Cubic TiOsIrIn from first principles

This crystal was built from TiRuIrIn (F-43m) by replacing Ru by Os.

How was it computed?
Structure relaxed by r2SCAN in the program VASP. Relaxed separately: PBEsol (VASP).

Computing times, on virtual CPUs of a shared Intel Xeon server
Method | k-points | One run
r2SCAN (VASP) | 10×10×10 | not given
PBEsol (VASP) | 10×10×10 | not given
r2SCAN+rVV10 (VASP) | 10×10×10 | not given
mBEEF (VASP) | 10×10×10 | not given
HSE06 (VASP) | 8×8×8 | not given
PBEsol+DMFT (w2dynamics) | 16×16×16 | 7.4 min on 8 CPUs
One run is the wall time to compute the 4-atom cell from scratch, at fixed geometry with those k-points, plus any analysis of its bands, orbitals and charges, which differs between methods. HSE06 (VASP) takes its exact exchange from every second k-point along each axis. DMFT's k-points and times are for primitive cells, which can have fewer atoms, and one run covers its bands and all the iterations of its loop.

The thermal expansion is from quasi-harmonic theory to first order, for the perfect crystal. Against 74 measured crystals, r2SCAN's mean coefficient was typically 10% off, and one time in ten 30% or more. PBEsol's was no worse, at 9% and 21%. The phonons were computed in supercells, with k-meshes of their own and a smearing of 0.3 eV. The learned potential's expansion is only a rough guide: typically 10% off PBEsol's, and at times a third or more. A metal's electrons add a small part, which the learned potential leaves out. The heat capacity is that of harmonic phonons and any free electrons at the static lattice, with the work of expansion. Against 65 measured crystals, the heat capacity in r2SCAN or PBEsol was typically 1.5% off, and one time in ten 5% or more.

Where are the atoms?
{"space_group": "F-43m (No. 216)", "abc_angstrom": [6.305, 6.305, 6.305], "angles": [90, 90, 90], "sites": [["Ti", "4a", 0, 0, 0], ["Os", "4c", 0.25, 0.25, 0.25], ["In", "4b", 0, 0, 0.5], ["Ir", "4d", 0.25, 0.25, 0.75]]}

What is known of its stability?
At 0 K, r2SCAN finds no imaginary vibration at the zone centre.

What does the calculation predict?
Property | Method and value
Formation energy (eV/atom) | r2SCAN gives −0.473, PBEsol gives −0.351
Volume per atom (Å³) | r2SCAN gives 15.66, PBEsol gives 15.39
Mean linear thermal expansion coefficient at 300 K (10⁻⁶/K) | r2SCAN gives 6.87, PBEsol gives 7.12
Heat capacity at constant pressure at 300 K (J/(K·mol of atoms)) | r2SCAN gives 23.8, PBEsol gives 23.9

It has no band gap in r2SCAN, and the states at the Fermi level are mainly Ir d, Os d and Ti d. Dynamical mean-field theory (PBEsol+DMFT in w2dynamics; U = 3.7 eV and J = 0.57 eV on Ti d) describes the paramagnet at 600 K. Such results depend on U and J. The paramagnet is a Fermi liquid. It has a mass enhancement of 1.0 and no large unscreened d moment.